Relaxed structures: Hf8C5

The amount of Ta in Hf8C5 was varied, by putting it in place of one Hf atom (3-fold site) in cells of 52 and 13 atoms. In each cell the atoms and the lattice relaxed.

Ta substituting for Hf (3-fold site) in Hf8C5 (R-3m), 3.12% Ta, relaxed in PBEsol:
{"group": "R3m", "cell": {"a": 12.993, "c": 15.847}, "sites": [["C", "3a", 0, 0, 0.5002], ["C", "3a", 0, 0, 0.9999], ["C", "9b", 0.0002, 0.5001, 0.4999], ["C", "9b", 0.0002, 0.5001, 0.0001], ["C", "9b", 0.0819, 0.1638, 0.1677], ["C", "9b", 0.1668, 0.0834, 0.8333], ["C", "18c", 0.0834, 0.4164, 0.1667], ["Hf", "3a", 0, 0, 0.7552], ["Hf", "9b", 0.0005, 0.5003, 0.2445], ["Hf", "9b", 0.003, 0.5015, 0.7562], ["Hf", "9b", 0.0816, 0.1633, 0.9134], ["Hf", "9b", 0.0845, 0.1689, 0.4189], ["Hf", "9b", 0.1633, 0.0816, 0.0865], ["Hf", "9b", 0.1707, 0.0854, 0.5796], ["Hf", "18c", 0.0028, 0.2504, 0.2472], ["Hf", "18c", 0.0848, 0.4145, 0.4202], ["Ta", "3a", 0, 0, 0.24]]}

Ta substituting for Hf (3-fold site) in Hf8C5 (R-3m), 12.5% Ta, relaxed in PBEsol:
{"group": "R3m", "cell": {"a": 6.463, "c": 15.797}, "sites": [["C", "3a", 0, 0, 0.0001], ["C", "3a", 0, 0, 0.4998], ["C", "9b", 0.1693, 0.3385, 0.8344], ["Hf", "3a", 0, 0, 0.758], ["Hf", "9b", 0.0041, 0.5021, 0.7519], ["Hf", "9b", 0.1688, 0.3376, 0.5812], ["Ta", "3a", 0, 0, 0.2395]]}
